Relaxed structures: GaAl5P5As

In GaAl5P5As, every As atom was replaced by N or Sb. Each began in the structure of GaAl5P5As, and the atoms and the lattice relaxed within its symmetry.

GaAl5P5As (P3m1), relaxed in r2SCAN (VASP):
{"group": "P3m1", "cell": {"a": 3.892, "c": 19.062}, "sites": [["Al", "1a", 0, 0, 0.4992], ["Al", "1b", "1/3", "2/3", 0.1688], ["Al", "1b", "1/3", "2/3", 0.6645], ["Al", "1c", "2/3", "1/3", 0.3339], ["Al", "1c", "2/3", "1/3", 0.8297], ["As", "1a", 0, 0, 0.8754], ["Ga", "1a", 0, 0, 0.0039], ["P", "1a", 0, 0, 0.3748], ["P", "1b", "1/3", "2/3", 0.0446], ["P", "1b", "1/3", "2/3", 0.5401], ["P", "1c", "2/3", "1/3", 0.2096], ["P", "1c", "2/3", "1/3", 0.7054]]}

GaAl5P5As (P3m1), relaxed in MS1 (VASP):
{"group": "P3m1", "cell": {"a": 3.904, "c": 19.14}, "sites": [["Al", "1a", 0, 0, 0.4993], ["Al", "1b", "1/3", "2/3", 0.1688], ["Al", "1b", "1/3", "2/3", 0.6646], ["Al", "1c", "2/3", "1/3", 0.334], ["Al", "1c", "2/3", "1/3", 0.8295], ["As", "1a", 0, 0, 0.8752], ["Ga", "1a", 0, 0, 0.0034], ["P", "1a", 0, 0, 0.3751], ["P", "1b", "1/3", "2/3", 0.0446], ["P", "1b", "1/3", "2/3", 0.5403], ["P", "1c", "2/3", "1/3", 0.2097], ["P", "1c", "2/3", "1/3", 0.7054]]}

GaAl5P5N (P3m1), unstable to distortion according to a learned potential, relaxed in PBEsol (VASP):
{"group": "P3m1", "cell": {"a": 3.743, "c": 18.507}, "sites": [["Al", "1a", 0, 0, 0.5033], ["Al", "1b", "1/3", "2/3", 0.1554], ["Al", "1b", "1/3", "2/3", 0.6772], ["Al", "1c", "2/3", "1/3", 0.3293], ["Al", "1c", "2/3", "1/3", 0.8504], ["Ga", "1a", 0, 0, 0.9812], ["N", "1a", 0, 0, 0.875], ["P", "1a", 0, 0, 0.3757], ["P", "1b", "1/3", "2/3", 0.0279], ["P", "1b", "1/3", "2/3", 0.5496], ["P", "1c", "2/3", "1/3", 0.2017], ["P", "1c", "2/3", "1/3", 0.7232]]}

GaAl5P5N (P3m1), unstable to distortion according to a learned potential, relaxed in MS1 (VASP):
{"group": "P3m1", "cell": {"a": 3.764, "c": 18.507}, "sites": [["Al", "1a", 0, 0, 0.5034], ["Al", "1b", "1/3", "2/3", 0.1559], ["Al", "1b", "1/3", "2/3", 0.6772], ["Al", "1c", "2/3", "1/3", 0.3296], ["Al", "1c", "2/3", "1/3", 0.85], ["Ga", "1a", 0, 0, 0.9816], ["N", "1a", 0, 0, 0.8753], ["P", "1a", 0, 0, 0.3754], ["P", "1b", "1/3", "2/3", 0.0282], ["P", "1b", "1/3", "2/3", 0.5491], ["P", "1c", "2/3", "1/3", 0.2016], ["P", "1c", "2/3", "1/3", 0.7227]]}

GaAl5P5Sb (P3m1), relaxed in PBEsol (VASP):
{"group": "P3m1", "cell": {"a": 3.937, "c": 19.383}, "sites": [["Al", "1a", 0, 0, 0.4969], ["Al", "1b", "1/3", "2/3", 0.1748], ["Al", "1b", "1/3", "2/3", 0.6581], ["Al", "1c", "2/3", "1/3", 0.3358], ["Al", "1c", "2/3", "1/3", 0.8186], ["Ga", "1a", 0, 0, 0.014], ["P", "1a", 0, 0, 0.3746], ["P", "1b", "1/3", "2/3", 0.0525], ["P", "1b", "1/3", "2/3", 0.5359], ["P", "1c", "2/3", "1/3", 0.2134], ["P", "1c", "2/3", "1/3", 0.6969], ["Sb", "1a", 0, 0, 0.8785]]}

GaAl5P5Sb (P3m1), relaxed in MS1 (VASP):
{"group": "P3m1", "cell": {"a": 3.958, "c": 19.456}, "sites": [["Al", "1a", 0, 0, 0.4971], ["Al", "1b", "1/3", "2/3", 0.1743], ["Al", "1b", "1/3", "2/3", 0.6587], ["Al", "1c", "2/3", "1/3", 0.3356], ["Al", "1c", "2/3", "1/3", 0.8194], ["Ga", "1a", 0, 0, 0.013], ["P", "1a", 0, 0, 0.3748], ["P", "1b", "1/3", "2/3", 0.0522], ["P", "1b", "1/3", "2/3", 0.5364], ["P", "1c", "2/3", "1/3", 0.2132], ["P", "1c", "2/3", "1/3", 0.6976], ["Sb", "1a", 0, 0, 0.8778]]}

GaAl5P5Sb (P3m1), held on the lattice of GaAl5P5As, relaxed in r2SCAN (VASP):
{"group": "P3m1", "cell": {"a": 3.892, "c": 19.061}, "sites": [["Al", "1a", 0, 0, 0.4972], ["Al", "1b", "1/3", "2/3", 0.1749], ["Al", "1b", "1/3", "2/3", 0.6584], ["Al", "1c", "2/3", "1/3", 0.3359], ["Al", "1c", "2/3", "1/3", 0.8187], ["Ga", "1a", 0, 0, 0.0139], ["P", "1a", 0, 0, 0.3745], ["P", "1b", "1/3", "2/3", 0.0524], ["P", "1b", "1/3", "2/3", 0.5358], ["P", "1c", "2/3", "1/3", 0.2132], ["P", "1c", "2/3", "1/3", 0.6968], ["Sb", "1a", 0, 0, 0.8783]]}

GaAl5P5Sb (P3m1), held on the lattice of GaAl5P5As, relaxed in PBEsol (VASP):
{"group": "P3m1", "cell": {"a": 3.89, "c": 19.054}, "sites": [["Al", "1a", 0, 0, 0.4969], ["Al", "1b", "1/3", "2/3", 0.1753], ["Al", "1b", "1/3", "2/3", 0.6579], ["Al", "1c", "2/3", "1/3", 0.3361], ["Al", "1c", "2/3", "1/3", 0.8182], ["Ga", "1a", 0, 0, 0.0148], ["P", "1a", 0, 0, 0.3743], ["P", "1b", "1/3", "2/3", 0.0525], ["P", "1b", "1/3", "2/3", 0.5354], ["P", "1c", "2/3", "1/3", 0.2132], ["P", "1c", "2/3", "1/3", 0.6963], ["Sb", "1a", 0, 0, 0.8791]]}

GaAl5P5Sb (P3m1), held on the lattice of GaAl5P5As, relaxed in MS1 (VASP):
{"group": "P3m1", "cell": {"a": 3.905, "c": 19.139}, "sites": [["Al", "1a", 0, 0, 0.4974], ["Al", "1b", "1/3", "2/3", 0.1745], ["Al", "1b", "1/3", "2/3", 0.6587], ["Al", "1c", "2/3", "1/3", 0.336], ["Al", "1c", "2/3", "1/3", 0.8189], ["Ga", "1a", 0, 0, 0.0128], ["P", "1a", 0, 0, 0.3749], ["P", "1b", "1/3", "2/3", 0.052], ["P", "1b", "1/3", "2/3", 0.5362], ["P", "1c", "2/3", "1/3", 0.2133], ["P", "1c", "2/3", "1/3", 0.6971], ["Sb", "1a", 0, 0, 0.8781]]}
